Relaxed structures: In2AsSb

One point defect at a time was put into In2AsSb: As vacancy; Sb vacancy. The perfect cell has 32 atoms. Its lattice was held, and the atoms relaxed.

A neutral As vacancy in In2AsSb (P-4m2), 32-atom cell, relaxed in r2SCAN:
{"group": "I-42m", "cell": {"a": 12.671, "c": 12.673}, "sites": [["As", "2a", 0, 0, 0], ["As", "4c", 0, 0.5, 0], ["As", "8i", 0.2478, 0.2478, 0.9992], ["In", "8i", 0.1174, 0.1174, 0.595], ["In", "8i", 0.1239, 0.1239, 0.1209], ["In", "16j", 0.1248, 0.3728, 0.8813], ["Sb", "16j", 0.0027, 0.2454, 0.7427]]}

A neutral As vacancy in In2AsSb (P-4m2), 32-atom cell, relaxed in PBE:
{"group": "I-42m", "cell": {"a": 12.829, "c": 12.824}, "sites": [["As", "2a", 0, 0, 0], ["As", "4c", 0, 0.5, 0], ["As", "8i", 0.2479, 0.2479, 0.9991], ["In", "8i", 0.1179, 0.1179, 0.5965], ["In", "8i", 0.1239, 0.1239, 0.1208], ["In", "16j", 0.1252, 0.3732, 0.8814], ["Sb", "16j", 0.0027, 0.2457, 0.7435]]}

A neutral Sb vacancy in In2AsSb (P-4m2), 32-atom cell, relaxed in r2SCAN:
{"group": "I-42m", "cell": {"a": 12.671, "c": 12.673}, "sites": [["As", "16j", 0.0012, 0.2484, 0.7434], ["In", "8i", 0.0874, 0.0874, 0.1419], ["In", "8i", 0.1355, 0.1355, 0.6234], ["In", "16j", 0.1244, 0.3688, 0.8662], ["Sb", "2b", 0, 0, 0.5], ["Sb", "4c", 0, 0.5, 0], ["Sb", "8i", 0.2266, 0.2266, 0.0068]]}

A neutral Sb vacancy in In2AsSb (P-4m2), 32-atom cell, relaxed in PBE:
{"group": "I-42m", "cell": {"a": 12.829, "c": 12.824}, "sites": [["As", "16j", 0.0017, 0.2486, 0.7444], ["In", "8i", 0.0892, 0.0892, 0.1402], ["In", "8i", 0.1345, 0.1345, 0.6243], ["In", "16j", 0.125, 0.3693, 0.8666], ["Sb", "2b", 0, 0, 0.5], ["Sb", "4c", 0, 0.5, 0], ["Sb", "8i", 0.2284, 0.2284, 0.0066]]}
